Relaxed structures: GaSe

In GaSe, one Se atom in 16 was replaced by Na, Rh or Ta. All runs used one cell of 32 atoms, in which the atoms and the lattice relaxed.

GaSe (P63/mmc), relaxed in r2SCAN+D3(BJ):
{"group": "P6_3/mmc", "cell": {"a": 3.755, "c": 16.184}, "sites": [["Ga", "4f", "1/3", "2/3", 0.6749], ["Se", "4f", "1/3", "2/3", 0.1036]]}

Na substituting for Se in GaSe (P63/mmc), 1 in 16, spin-polarized, relaxed in r2SCAN+D3(BJ):
{"group": "P3m1", "cell": {"a": 7.467, "c": 16.296}, "sites": [["Ga", "1a", 0, 0, 0.171], ["Ga", "1a", 0, 0, 0.3191], ["Ga", "1c", "2/3", "1/3", 0.6778], ["Ga", "1c", "2/3", "1/3", 0.8272], ["Ga", "3d", 0.1495, 0.299, 0.6801], ["Ga", "3d", 0.1648, 0.3297, 0.8302], ["Ga", "3d", 0.5004, 0.0008, 0.1754], ["Ga", "3d", 0.5028, 0.0057, 0.3248], ["Na", "1a", 0, 0, 0.531], ["Se", "1a", 0, 0, 0.9059], ["Se", "1c", "2/3", "1/3", 0.104], ["Se", "1c", "2/3", "1/3", 0.3998], ["Se", "3d", 0.005, 0.5025, 0.6117], ["Se", "3d", 0.1655, 0.3309, 0.3948], ["Se", "3d", 0.1681, 0.3363, 0.1037], ["Se", "3d", 0.501, 0.0021, 0.9007]]}

Na substituting for Se in GaSe (P63/mmc), 1 in 16, spin-polarized, relaxed in rVV10:
{"group": "P3m1", "cell": {"a": 7.66, "c": 16.323}, "sites": [["Ga", "1a", 0, 0, 0.1684], ["Ga", "1a", 0, 0, 0.3191], ["Ga", "1c", "2/3", "1/3", 0.6759], ["Ga", "1c", "2/3", "1/3", 0.8282], ["Ga", "3d", 0.1505, 0.3009, 0.679], ["Ga", "3d", 0.165, 0.33, 0.8327], ["Ga", "3d", 0.5004, 0.0009, 0.1737], ["Ga", "3d", 0.503, 0.0059, 0.3259], ["Na", "1a", 0, 0, 0.5311], ["Se", "1a", 0, 0, 0.9095], ["Se", "1c", "2/3", "1/3", 0.1009], ["Se", "1c", "2/3", "1/3", 0.4023], ["Se", "3d", 0.0049, 0.5024, 0.6089], ["Se", "3d", 0.1652, 0.3304, 0.3969], ["Se", "3d", 0.1683, 0.3367, 0.1005], ["Se", "3d", 0.5017, 0.0034, 0.904]]}

Rh substituting for Se in GaSe (P63/mmc), 1 in 16, spin-polarized, relaxed in r2SCAN+D3(BJ):
{"group": "P3m1", "cell": {"a": 7.521, "c": 15.472}, "sites": [["Ga", "1a", 0, 0, 0.1758], ["Ga", "1a", 0, 0, 0.3324], ["Ga", "1c", "2/3", "1/3", 0.6669], ["Ga", "1c", "2/3", "1/3", 0.8234], ["Ga", "3d", 0.0002, 0.5001, 0.1787], ["Ga", "3d", 0.1439, 0.2878, 0.661], ["Ga", "3d", 0.1634, 0.3268, 0.8196], ["Ga", "3d", 0.5006, 0.0012, 0.3362], ["Rh", "1a", 0, 0, 0.5676], ["Se", "1a", 0, 0, 0.9004], ["Se", "1c", "2/3", "1/3", 0.1045], ["Se", "1c", "2/3", "1/3", 0.4097], ["Se", "3d", 0.003, 0.5015, 0.6031], ["Se", "3d", 0.0031, 0.5015, 0.8936], ["Se", "3d", 0.1645, 0.329, 0.4104], ["Se", "3d", 0.1674, 0.3347, 0.1039]]}

Rh substituting for Se in GaSe (P63/mmc), 1 in 16, spin-polarized, relaxed in rVV10:
{"group": "P3m1", "cell": {"a": 7.705, "c": 15.573}, "sites": [["Ga", "1a", 0, 0, 0.1736], ["Ga", "1a", 0, 0, 0.3324], ["Ga", "1c", "2/3", "1/3", 0.6671], ["Ga", "1c", "2/3", "1/3", 0.8258], ["Ga", "3d", 0.1447, 0.2895, 0.6606], ["Ga", "3d", 0.1637, 0.3274, 0.8217], ["Ga", "3d", 0.5, 0, 0.1766], ["Ga", "3d", 0.5005, 0.001, 0.3363], ["Rh", "1a", 0, 0, 0.5671], ["Se", "1a", 0, 0, 0.9034], ["Se", "1c", "2/3", "1/3", 0.1008], ["Se", "1c", "2/3", "1/3", 0.4106], ["Se", "3d", 0.0021, 0.501, 0.6014], ["Se", "3d", 0.0028, 0.5014, 0.8973], ["Se", "3d", 0.1642, 0.3285, 0.4119], ["Se", "3d", 0.1673, 0.3346, 0.1007]]}

Ta substituting for Se in GaSe (P63/mmc), 1 in 16, spin-polarized, relaxed in r2SCAN+D3(BJ):
{"group": "P3m1", "cell": {"a": 7.518, "c": 15.369}, "sites": [["Ga", "1a", 0, 0, 0.1715], ["Ga", "1a", 0, 0, 0.328], ["Ga", "1c", "2/3", "1/3", 0.6672], ["Ga", "1c", "2/3", "1/3", 0.8232], ["Ga", "3d", 0.0026, 0.5013, 0.1824], ["Ga", "3d", 0.1431, 0.2861, 0.6597], ["Ga", "3d", 0.1622, 0.3244, 0.8185], ["Ga", "3d", 0.5029, 0.0058, 0.3418], ["Se", "1a", 0, 0, 0.9021], ["Se", "1c", "2/3", "1/3", 0.1094], ["Se", "1c", "2/3", "1/3", 0.4168], ["Se", "3d", 0.0014, 0.5007, 0.5985], ["Se", "3d", 0.0036, 0.5018, 0.8936], ["Se", "3d", 0.1596, 0.3192, 0.416], ["Se", "3d", 0.1694, 0.3389, 0.105], ["Ta", "1a", 0, 0, 0.5354]]}
